Relaxed structures: TaCuZn2

In TaCuZn2, a fraction x of the Cu atoms was replaced by Au. Every composition used one cell of 12 atoms with 3 of these sites, and the atoms and the lattice relaxed.

TaCuZn2 (Cmmm), relaxed in r2SCAN (our DFT code):
{"group": "Cmmm", "cell": {"a": 3.979, "b": 3.984, "c": 7.111}, "sites": [["Cu", "2d", 0, 0, 0.5], ["Ta", "2a", 0, 0, 0], ["Zn", "4l", 0, 0.5, 0.2802]]}

TaCuZn2 (Cmmm), relaxed in PBEsol (our DFT code):
{"group": "Cmmm", "cell": {"a": 3.954, "b": 3.963, "c": 7.093}, "sites": [["Cu", "2d", 0, 0, 0.5], ["Ta", "2a", 0, 0, 0], ["Zn", "4l", 0, 0.5, 0.2793]]}

TaCuZn2 (Cmmm), relaxed in BEEF-vdW (VASP):
{"group": "Cmmm", "cell": {"a": 4.022, "b": 4.026, "c": 7.331}, "sites": [["Cu", "2d", 0, 0, 0.5], ["Ta", "2a", 0, 0, 0], ["Zn", "4l", 0, 0.5, 0.2754]]}

TaCuZn2 (Cmmm), relaxed in r2SCAN+rVV10 (our DFT code):
{"group": "Cmmm", "cell": {"a": 3.966, "b": 3.973, "c": 7.071}, "sites": [["Cu", "2d", 0, 0, 0.5], ["Ta", "2a", 0, 0, 0], ["Zn", "4l", 0, 0.5, 0.2805]]}

TaCuZn2 (Cmmm), relaxed in HSE06 (our DFT code):
{"group": "Cmmm", "cell": {"a": 3.994, "b": 3.998, "c": 7.263}, "sites": [["Cu", "2d", 0, 0, 0.5], ["Ta", "2a", 0, 0, 0], ["Zn", "4l", 0, 0.5, 0.277]]}

TaCuZn2 (Cmmm), relaxed in HSE12s+SOC (our DFT code):
{"group": "Cmmm", "cell": {"a": 3.992, "b": 4.004, "c": 7.322}, "sites": [["Cu", "2d", 0, 0, 0.5], ["Ta", "2a", 0, 0, 0], ["Zn", "4l", 0, 0.5, 0.2758]]}

Ta3Cu2AuZn6 (Cmmm), relaxed in PBEsol (our DFT code):
{"group": "Cmmm", "cell": {"a": 3.968, "b": 11.91, "c": 7.336}, "sites": [["Au", "2d", 0, 0, 0.5], ["Cu", "4j", 0, 0.3309, 0.5], ["Ta", "2a", 0, 0, 0], ["Ta", "4i", 0, 0.3332, 0], ["Zn", "4l", 0, 0.5, 0.2662], ["Zn", "8n", 0, 0.1711, 0.2711]]}

Ta3Cu2AuZn6 (Cmmm), relaxed in BEEF-vdW (VASP):
{"group": "Cmmm", "cell": {"a": 4.032, "b": 12.092, "c": 7.599}, "sites": [["Au", "2d", 0, 0, 0.5], ["Cu", "4j", 0, 0.329, 0.5], ["Ta", "2a", 0, 0, 0], ["Ta", "4i", 0, 0.3332, 0], ["Zn", "4l", 0, 0.5, 0.2629], ["Zn", "8n", 0, 0.1704, 0.2667]]}

Ta3Cu2AuZn6 (Cmmm), relaxed in r2SCAN+rVV10 (our DFT code):
{"group": "Cmmm", "cell": {"a": 3.979, "b": 11.958, "c": 7.312}, "sites": [["Au", "2d", 0, 0, 0.5], ["Cu", "4j", 0, 0.3308, 0.5], ["Ta", "2a", 0, 0, 0], ["Ta", "4i", 0, 0.3332, 0], ["Zn", "4l", 0, 0.5, 0.2672], ["Zn", "8n", 0, 0.1712, 0.2724]]}

Ta3Cu2AuZn6 (Cmmm), relaxed in HSE06 (our DFT code):
{"group": "Cmmm", "cell": {"a": 4.011, "b": 12.014, "c": 7.487}, "sites": [["Au", "2d", 0, 0, 0.5], ["Cu", "4j", 0, 0.331, 0.5], ["Ta", "2a", 0, 0, 0], ["Ta", "4i", 0, 0.3329, 0], ["Zn", "4l", 0, 0.5, 0.2654], ["Zn", "8n", 0, 0.1703, 0.2695]]}

Ta3Cu2AuZn6 (Cmmm), relaxed in HSE12s+SOC (our DFT code):
{"group": "Cmmm", "cell": {"a": 4.014, "b": 12.027, "c": 7.517}, "sites": [["Au", "2d", 0, 0, 0.5], ["Cu", "4j", 0, 0.3315, 0.5], ["Ta", "2a", 0, 0, 0], ["Ta", "4i", 0, 0.3328, 0], ["Zn", "4l", 0, 0.5, 0.2654], ["Zn", "8n", 0, 0.1698, 0.269]]}

Ta3CuAu2Zn6 (Cmmm), relaxed in PBEsol (our DFT code):
{"group": "Cmmm", "cell": {"a": 3.982, "b": 11.991, "c": 7.516}, "sites": [["Au", "4j", 0, 0.1603, 0.5], ["Cu", "2c", 0, 0.5, 0.5], ["Ta", "2b", 0, 0.5, 0], ["Ta", "4i", 0, 0.1668, 0], ["Zn", "4k", 0, 0, 0.261], ["Zn", "8n", 0, 0.336, 0.2619]]}

Ta3CuAu2Zn6 (Cmmm), relaxed in BEEF-vdW (VASP):
{"group": "Cmmm", "cell": {"a": 4.038, "b": 12.197, "c": 7.792}, "sites": [["Au", "4j", 0, 0.1589, 0.5], ["Cu", "2c", 0, 0.5, 0.5], ["Ta", "2b", 0, 0.5, 0], ["Ta", "4i", 0, 0.1668, 0], ["Zn", "4k", 0, 0, 0.2566], ["Zn", "8n", 0, 0.3351, 0.2576]]}

Ta3CuAu2Zn6 (Cmmm), relaxed in r2SCAN+rVV10 (our DFT code):
{"group": "Cmmm", "cell": {"a": 3.991, "b": 12.034, "c": 7.505}, "sites": [["Au", "4j", 0, 0.16, 0.5], ["Cu", "2c", 0, 0.5, 0.5], ["Ta", "2b", 0, 0.5, 0], ["Ta", "4i", 0, 0.1668, 0], ["Zn", "4k", 0, 0, 0.2617], ["Zn", "8n", 0, 0.336, 0.2627]]}

Ta3CuAu2Zn6 (Cmmm), relaxed in HSE06 (our DFT code):
{"group": "Cmmm", "cell": {"a": 4.013, "b": 12.124, "c": 7.655}, "sites": [["Au", "4j", 0, 0.1604, 0.5], ["Cu", "2c", 0, 0.5, 0.5], ["Ta", "2b", 0, 0.5, 0], ["Ta", "4i", 0, 0.1665, 0], ["Zn", "4k", 0, 0, 0.2605], ["Zn", "8n", 0, 0.3354, 0.261]]}

TaAuZn2 (Cmmm), relaxed in r2SCAN (our DFT code):
{"group": "Cmmm", "cell": {"a": 4.066, "b": 4.067, "c": 7.595}, "sites": [["Au", "2d", 0, 0, 0.5], ["Ta", "2a", 0, 0, 0], ["Zn", "4l", 0, 0.5, 0.2567]]}

TaAuZn2 (Cmmm), relaxed in PBEsol (our DFT code):
{"group": "Cmmm", "cell": {"a": 4.039, "b": 4.041, "c": 7.557}, "sites": [["Au", "2d", 0, 0, 0.5], ["Ta", "2a", 0, 0, 0], ["Zn", "4l", 0, 0.5, 0.2566]]}

TaAuZn2 (Cmmm), relaxed in BEEF-vdW (VASP):
{"group": "Cmmm", "cell": {"a": 4.098, "b": 4.104, "c": 7.846}, "sites": [["Au", "2d", 0, 0, 0.5], ["Ta", "2a", 0, 0, 0], ["Zn", "4l", 0, 0.5, 0.2526]]}

TaAuZn2 (started in Cmmm), relaxed in r2SCAN+rVV10 (our DFT code):
{"group": "P4/mmm", "cell": {"a": 2.867, "c": 7.543}, "sites": [["Au", "1b", 0, 0, 0.5], ["Ta", "1a", 0, 0, 0], ["Zn", "2h", 0.5, 0.5, 0.2573]]}

TaAuZn2 (started in Cmmm), relaxed in HSE06 (our DFT code):
{"group": "P4/mmm", "cell": {"a": 2.878, "c": 7.707}, "sites": [["Au", "1b", 0, 0, 0.5], ["Ta", "1a", 0, 0, 0], ["Zn", "2h", 0.5, 0.5, 0.2565]]}
